Relaxed structures: LaFeO3

The amount of S in LaFeO3 was varied, by putting it in place of one O atom (5-fold site) in cells of 40 and 10 atoms. In each cell the atoms and the lattice relaxed.

S substituting for O (5-fold site) in LaFeO3 (Imma), 4.17% S, spin-polarized, relaxed in PBEsol (doubtful):
{"group": "Fmm2", "cell": {"a": 10.832, "b": 15.54, "c": 10.963}, "sites": [["Fe", "8c", 0, 0.1246, 0.8732], ["Fe", "8c", 0, 0.1364, 0.3789], ["Fe", "16e", 0.2499, 0.1261, 0.1265], ["La", "4a", 0, 0, 0.097], ["La", "4a", 0, 0, 0.6171], ["La", "8b", 0.25, 0.25, 0.377], ["La", "8c", 0, 0.247, 0.6304], ["La", "8d", 0.2406, 0, 0.8721], ["O", "4a", 0, 0, 0.8432], ["O", "8b", 0.25, 0.25, 0.0982], ["O", "8c", 0, 0.2419, 0.9092], ["O", "8d", 0.2496, 0, 0.651], ["O", "16e", 0.1231, 0.1169, 0.5012], ["O", "16e", 0.1238, 0.1375, 0.7532], ["O", "16e", 0.1242, 0.1501, 0.2538], ["O", "16e", 0.1254, 0.1081, 0.9952], ["S", "4a", 0, 0, 0.343]]}

S substituting for O (5-fold site) in LaFeO3 (Imma), 16.7% S, spin-polarized, relaxed in r2SCAN:
10
Lattice="5.7049 0 0 -2.8524 4.2329 2.8966 2.8524 -4.2329 2.8966" pbc="T T T"
O 1.455 0.491 1.509
O 4.249 0.491 1.509
S 2.852 -2.116 2.371
La 0 2.116 2.516
Fe 2.852 0.213 2.877
Fe 2.852 4.02 2.877
La 5.705 -2.116 3.013
O 2.852 2.116 3.483
O 1.397 -0.491 4.406
O 4.308 -0.491 4.406

S substituting for O (5-fold site) in LaFeO3 (Imma), 16.7% S, spin-polarized, relaxed in PBEsol (doubtful):
10
Lattice="5.5307 0 0 -2.7653 4.0621 2.8131 2.7653 -4.0621 2.8131" pbc="T T T"
O 1.395 0.348 1.433
O 4.136 0.348 1.433
S 2.765 -2.031 2.393
La 0 2.031 2.498
La 5.531 -2.031 2.904
Fe 2.765 0.147 2.873
Fe 2.765 3.916 2.873
O 2.765 2.031 3.231
O 1.37 -0.348 4.246
O 4.16 -0.348 4.246
